Relaxed structures: HfSnPtSe6

One point defect at a time was put into a sheet of HfSnPtSe6: Se-on-Pt antisite; Hf-on-Sn antisite. The perfect cell has 36 atoms. Its lattice was held, and the atoms relaxed.

A sheet of HfSnPtSe6, relaxed in HSE06:
36
Lattice="-6.473 -11.2116 0 12.946 0 0 0 0 16.0862" pbc="T T F"
Se -1.007 -9.464 6.533
Se 5.466 -9.464 6.533
Se 2.227 -7.352 6.533
Se 8.7 -7.352 6.533
Se -1.22 -5.607 6.533
Se 5.253 -5.607 6.533
Se 2.229 -3.859 6.533
Se 8.702 -3.859 6.533
Se 5.464 -1.746 6.533
Se 11.937 -1.746 6.533
Se 2.017 -0.001 6.533
Se 8.49 -0.001 6.533
Sn -3.236 -9.343 8.043
Sn 3.237 -9.343 8.043
Hf 0 -7.474 8.043
Hf 6.473 -7.474 8.043
Pt -3.236 -5.606 8.043
Pt 3.236 -5.606 8.043
Sn 0 -3.737 8.043
Sn 6.473 -3.737 8.043
Hf 3.236 -1.869 8.043
Hf 9.709 -1.869 8.043
Pt 0 0 8.043
Pt 6.473 0 8.043
Se 1.007 -9.464 9.553
Se 7.48 -9.464 9.553
Se -2.227 -7.352 9.553
Se 4.246 -7.352 9.553
Se 1.22 -5.607 9.553
Se 7.693 -5.607 9.553
Se 4.244 -3.859 9.553
Se 10.717 -3.859 9.553
Se 1.009 -1.746 9.553
Se 7.482 -1.746 9.553
Se 4.456 -0.001 9.553
Se 10.929 -0.001 9.553

A sheet of HfSnPtSe6, relaxed in r2SCAN+D3(BJ)-ATM:
36
Lattice="-6.4654 -11.1984 0 12.9308 0 0 0 0 16.0862" pbc="T T F"
Se -1.005 -9.442 6.523
Se 5.461 -9.442 6.523
Se 2.214 -7.347 6.523
Se 8.679 -7.347 6.523
Se -1.209 -5.607 6.523
Se 5.256 -5.607 6.523
Se 2.228 -3.843 6.523
Se 8.693 -3.843 6.523
Se 5.446 -1.748 6.523
Se 11.912 -1.748 6.523
Se 2.024 -0.008 6.523
Se 8.489 -0.008 6.523
Sn -3.233 -9.332 8.043
Sn 3.233 -9.332 8.043
Hf 0 -7.466 8.043
Hf 6.465 -7.466 8.043
Pt -3.233 -5.599 8.043
Pt 3.233 -5.599 8.043
Sn 0 -3.733 8.043
Sn 6.465 -3.733 8.043
Hf 3.233 -1.866 8.043
Hf 9.698 -1.866 8.043
Pt 0 0 8.043
Pt 6.465 0 8.043
Se 1.005 -9.442 9.564
Se 7.47 -9.442 9.564
Se -2.214 -7.347 9.564
Se 4.252 -7.347 9.564
Se 1.209 -5.607 9.564
Se 7.675 -5.607 9.564
Se 4.237 -3.843 9.564
Se 10.703 -3.843 9.564
Se 1.019 -1.748 9.564
Se 7.484 -1.748 9.564
Se 4.442 -0.008 9.564
Se 10.907 -0.008 9.564

A neutral Se-on-Pt antisite in a sheet of HfSnPtSe6, 36-atom cell, relaxed in HSE06:
36
Lattice="-6.473 -11.2116 0 12.946 0 0 0 0 16.0862" pbc="T T F"
Se 2.019 -11.201 6.537
Se -1.004 -9.464 6.537
Se 5.453 -9.369 6.491
Se -4.237 -7.36 6.537
Se 2.225 -7.348 6.537
Se -1.222 -5.61 6.537
Se 5.247 -5.589 6.515
Se 2.218 -3.863 6.537
Se 8.69 -3.873 6.515
Se 11.86 -1.805 6.491
Se 5.482 -1.749 6.515
Se 2.106 -0.038 6.491
Pt 0 -11.208 8.043
Sn -3.256 -9.354 8.043
Sn 3.256 -9.354 8.043
Hf 0 -7.474 8.043
Hf 6.473 -7.405 8.043
Pt -3.234 -5.607 8.043
Pt 3.234 -5.607 8.043
Sn 0 -3.714 8.043
Sn 6.473 -3.737 8.043
Hf 3.297 -1.903 8.043
Hf 9.649 -1.903 8.043
Se 0 0 8.043
Se -2.019 -11.201 9.55
Se 4.237 -7.36 9.55
Se -2.218 -3.863 9.55
Se 1.004 -9.464 9.55
Se 7.493 -9.369 9.596
Se -2.225 -7.348 9.55
Se 1.222 -5.61 9.55
Se 7.699 -5.589 9.572
Se 4.256 -3.873 9.572
Se 1.086 -1.805 9.596
Se 7.464 -1.749 9.572
Se 10.84 -0.038 9.596

A neutral Se-on-Pt antisite in a sheet of HfSnPtSe6, 36-atom cell, relaxed in PBEsol:
36
Lattice="-6.4256 -11.1294 0 12.8512 0 0 0 0 16.0862" pbc="T T F"
Se -0.985 -9.392 6.524
Se 5.438 -9.278 6.485
Se 2.201 -7.286 6.524
Se 8.634 -7.301 6.52
Se -1.216 -5.58 6.524
Se 5.205 -5.55 6.481
Se 2.211 -3.827 6.52
Se 8.63 -3.847 6.481
Se 11.741 -1.781 6.485
Se 5.442 -1.732 6.481
Se 2.097 -0.071 6.485
Se 8.431 -0.001 6.52
Sn -3.247 -9.294 8.043
Sn 3.247 -9.294 8.043
Hf 0 -7.42 8.043
Hf 6.426 -7.306 8.043
Pt 3.216 -5.563 8.043
Pt 9.635 -5.563 8.043
Sn 0 -3.67 8.043
Sn 6.426 -3.71 8.043
Hf 3.312 -1.912 8.043
Hf 9.54 -1.912 8.043
Se 0 0 8.043
Pt 6.426 -0.003 8.043
Se 0.985 -9.392 9.562
Se 7.413 -9.278 9.601
Se -2.201 -7.286 9.562
Se 4.217 -7.301 9.567
Se 1.216 -5.58 9.562
Se 7.646 -5.55 9.605
Se 4.221 -3.847 9.605
Se 10.64 -3.827 9.567
Se 1.11 -1.781 9.601
Se 7.409 -1.732 9.605
Se 10.754 -0.071 9.601
Se 4.42 -0.001 9.567

A neutral Se-on-Pt antisite in a sheet of HfSnPtSe6, 36-atom cell, relaxed in r2SCAN:
36
Lattice="-6.4989 -11.2565 0 12.9979 0 0 0 0 16.0862" pbc="T T F"
Se 2.034 -11.253 6.533
Se -1.003 -9.493 6.533
Se 5.473 -9.39 6.484
Se -4.263 -7.391 6.533
Se 2.224 -7.379 6.533
Se -1.221 -5.641 6.533
Se 5.275 -5.617 6.511
Se 2.23 -3.869 6.533
Se 8.726 -3.88 6.511
Se 5.496 -1.759 6.511
Se 11.895 -1.821 6.484
Se 2.129 -0.045 6.484
Pt 0 -11.253 8.043
Sn -3.268 -9.391 8.043
Sn 3.268 -9.391 8.043
Hf 0 -7.504 8.043
Hf 6.499 -7.433 8.043
Pt -3.247 -5.63 8.043
Pt 3.247 -5.63 8.043
Sn 6.499 -3.752 8.043
Sn 0 -3.731 8.043
Hf 3.311 -1.912 8.043
Hf 9.686 -1.912 8.043
Se 0 0 8.043
Se -2.034 -11.253 9.553
Se 1.003 -9.493 9.554
Se 7.525 -9.39 9.602
Se -2.224 -7.379 9.554
Se 4.263 -7.391 9.553
Se 1.221 -5.641 9.554
Se 7.723 -5.617 9.576
Se -2.23 -3.869 9.553
Se 4.272 -3.88 9.576
Se 1.103 -1.821 9.602
Se 7.502 -1.759 9.576
Se 10.869 -0.045 9.602

A neutral Se-on-Pt antisite in a sheet of HfSnPtSe6, 36-atom cell, relaxed in r2SCAN+D3(BJ)-ATM:
36
Lattice="-6.4654 -11.1984 0 12.9308 0 0 0 0 16.0862" pbc="T T F"
Se 2.026 -11.195 6.526
Se -1.001 -9.442 6.527
Se 5.448 -9.34 6.481
Se -4.243 -7.355 6.526
Se 2.212 -7.344 6.527
Se -1.212 -5.611 6.527
Se 5.249 -5.586 6.502
Se 8.679 -3.86 6.502
Se 2.217 -3.847 6.526
Se 5.469 -1.753 6.502
Se 11.83 -1.81 6.481
Se 2.118 -0.048 6.481
Pt 0 -11.196 8.043
Sn -3.254 -9.345 8.043
Sn 3.254 -9.345 8.043
Hf 0 -7.466 8.043
Hf 6.465 -7.387 8.043
Pt -3.23 -5.6 8.043
Pt 3.23 -5.6 8.043
Sn 0 -3.708 8.043
Sn 6.465 -3.733 8.043
Hf 3.3 -1.906 8.043
Hf 9.63 -1.906 8.043
Se 0 0 8.043
Se -2.026 -11.195 9.561
Se 1.001 -9.442 9.56
Se 7.483 -9.34 9.606
Se 4.243 -7.355 9.561
Se -2.212 -7.344 9.56
Se 1.212 -5.611 9.56
Se 7.682 -5.586 9.585
Se 4.252 -3.86 9.585
Se -2.217 -3.847 9.561
Se 1.1 -1.81 9.606
Se 7.462 -1.753 9.585
Se 10.813 -0.048 9.606

A neutral Hf-on-Sn antisite in a sheet of HfSnPtSe6, 36-atom cell, relaxed in HSE06:
36
Lattice="-6.473 -11.2116 0 12.946 0 0 0 0 16.0862" pbc="T T F"
Se 2.227 -7.353 6.529
Se -1.129 -5.598 6.483
Se 8.701 -3.858 6.529
Se 2.176 -3.785 6.483
Se -1.047 -1.829 6.483
Se 2.018 -0.001 6.529
Se -1.01 -9.453 6.553
Se 5.514 -9.517 6.561
Se 8.721 -7.284 6.561
Se 5.184 -5.622 6.561
Se 5.455 -1.754 6.553
Se 8.501 -0.005 6.553
Sn -3.235 -9.344 8.043
Sn 3.235 -9.344 8.043
Hf 6.473 -7.474 8.043
Hf 0 -7.417 8.043
Pt -3.167 -5.565 8.043
Pt 3.167 -5.565 8.043
Hf 0 -3.737 8.043
Sn 6.473 -3.736 8.043
Hf 3.186 -1.897 8.043
Hf 9.76 -1.897 8.043
Pt 0 -0.081 8.043
Pt 6.473 0 8.043
Se 1.01 -9.453 9.533
Se 7.432 -9.517 9.525
Se 4.225 -7.284 9.525
Se 7.762 -5.622 9.525
Se 7.491 -1.754 9.533
Se 4.445 -0.005 9.533
Se -2.227 -7.353 9.557
Se 1.129 -5.598 9.603
Se 4.245 -3.858 9.557
Se -2.176 -3.785 9.603
Se 1.047 -1.829 9.603
Se 10.928 -0.001 9.557

A neutral Hf-on-Sn antisite in a sheet of HfSnPtSe6, 36-atom cell, relaxed in PBEsol:
36
Lattice="-6.4256 -11.1294 0 12.8512 0 0 0 0 16.0862" pbc="T T F"
Se -1.069 -5.538 6.434
Se 2.118 -3.721 6.434
Se -1.049 -1.87 6.434
Se 2.19 -7.291 6.508
Se 8.655 -3.816 6.508
Se 2.007 -0.023 6.508
Se 5.535 -9.48 6.565
Se -0.995 -9.359 6.563
Se 8.655 -7.161 6.565
Se 5.087 -5.618 6.565
Se 5.39 -1.747 6.563
Se 8.457 -0.024 6.563
Sn -3.227 -9.267 8.043
Sn 3.227 -9.267 8.043
Hf 6.426 -7.42 8.043
Hf 0 -7.302 8.043
Pt -3.071 -5.483 8.043
Pt 3.071 -5.483 8.043
Hf 0 -3.71 8.043
Sn 6.426 -3.726 8.043
Hf 3.111 -1.914 8.043
Hf 9.741 -1.914 8.043
Pt 0 -0.163 8.043
Pt 6.426 0 8.043
Se 7.316 -9.48 9.521
Se 0.995 -9.359 9.524
Se 4.196 -7.161 9.521
Se 7.765 -5.618 9.521
Se 7.462 -1.747 9.524
Se 4.395 -0.024 9.524
Se -2.19 -7.291 9.579
Se 4.197 -3.816 9.579
Se 10.845 -0.023 9.579
Se 1.069 -5.538 9.653
Se -2.118 -3.721 9.653
Se 1.049 -1.87 9.653

A neutral Hf-on-Sn antisite in a sheet of HfSnPtSe6, 36-atom cell, relaxed in r2SCAN:
36
Lattice="-6.4989 -11.2565 0 12.9979 0 0 0 0 16.0862" pbc="T T F"
Se 2.225 -7.384 6.525
Se -1.126 -5.619 6.487
Se 8.74 -3.863 6.525
Se 2.179 -3.794 6.487
Se -1.053 -1.844 6.487
Se 2.033 -0.009 6.525
Se -1.01 -9.48 6.551
Se 5.537 -9.544 6.557
Se 8.746 -7.317 6.557
Se 5.213 -5.652 6.557
Se 5.466 -1.763 6.551
Se 8.542 -0.013 6.551
Sn -3.248 -9.381 8.043
Sn 3.248 -9.381 8.043
Hf 6.499 -7.504 8.043
Hf 0 -7.443 8.043
Pt -3.181 -5.589 8.043
Pt 3.181 -5.589 8.043
Hf 0 -3.752 8.043
Sn 6.499 -3.75 8.043
Hf 3.196 -1.907 8.043
Hf 9.801 -1.907 8.043
Pt 0 -0.079 8.043
Pt 6.499 0 8.043
Se 1.01 -9.48 9.536
Se 7.46 -9.544 9.53
Se 4.252 -7.317 9.53
Se 7.784 -5.652 9.53
Se 7.532 -1.763 9.536
Se 4.456 -0.013 9.536
Se -2.225 -7.384 9.561
Se 1.126 -5.619 9.6
Se 4.258 -3.863 9.561
Se -2.179 -3.794 9.6
Se 1.053 -1.844 9.6
Se 10.965 -0.009 9.561

A neutral Hf-on-Sn antisite in a sheet of HfSnPtSe6, 36-atom cell, relaxed in r2SCAN+D3(BJ)-ATM:
36
Lattice="-6.4654 -11.1984 0 12.9308 0 0 0 0 16.0862" pbc="T T F"
Se -1.007 -9.429 6.545
Se 2.212 -7.349 6.518
Se -1.114 -5.589 6.477
Se 2.164 -3.769 6.477
Se 8.693 -3.84 6.518
Se -1.05 -1.84 6.477
Se 5.437 -1.757 6.545
Se 2.026 -0.009 6.518
Se 8.501 -0.012 6.545
Se 5.511 -9.497 6.551
Se 8.701 -7.276 6.551
Se 5.184 -5.624 6.551
Sn -3.233 -9.332 8.043
Sn 3.233 -9.332 8.043
Hf 6.465 -7.466 8.043
Hf 0 -7.403 8.043
Pt -3.157 -5.555 8.043
Pt 3.157 -5.555 8.043
Hf 0 -3.733 8.043
Sn 6.465 -3.734 8.043
Hf 3.178 -1.898 8.043
Hf 9.752 -1.898 8.043
Pt 0 -0.088 8.043
Pt 6.465 0 8.043
Se 7.42 -9.497 9.535
Se 1.007 -9.429 9.541
Se 4.229 -7.276 9.535
Se 7.747 -5.624 9.535
Se 7.494 -1.757 9.541
Se 4.429 -0.012 9.541
Se -2.212 -7.349 9.568
Se 1.114 -5.589 9.61
Se -2.164 -3.769 9.61
Se 4.237 -3.84 9.568
Se 1.05 -1.84 9.61
Se 10.905 -0.009 9.568
